Relaxed structures: CrAuTe4

In CrAuTe4, every Au atom was replaced by Ag, In or Hg. Each began in the structure of CrAuTe4, and the atoms and the lattice relaxed within its symmetry.

CrAuTe4 (P2/m), spin-polarized, relaxed in PBEsol:
{"group": "P2/m", "cell": {"a": 5.392, "b": 4.017, "c": 7.237, "beta": 90.01}, "sites": [["Au", "1a", 0, 0, 0], ["Cr", "1f", 0, 0.5, 0.5], ["Te", "2m", 0.2899, 0, 0.3746], ["Te", "2n", 0.2357, 0.5, 0.8243]]}

CrInTe4 (P2/m), held on the lattice of CrAuTe4, spin-polarized, relaxed in PBEsol:
{"group": "P2/m", "cell": {"a": 5.392, "b": 4.017, "c": 14.474, "beta": 90.01}, "sites": [["Cr", "1b", 0, 0.5, 0], ["Cr", "1f", 0, 0.5, 0.5], ["In", "2m", 0.0001, 0, 0.25], ["Te", "2m", 0.2677, 0, 0.928], ["Te", "2m", 0.2679, 0, 0.4281], ["Te", "2n", 0.2848, 0.5, 0.648], ["Te", "2n", 0.285, 0.5, 0.148]]}
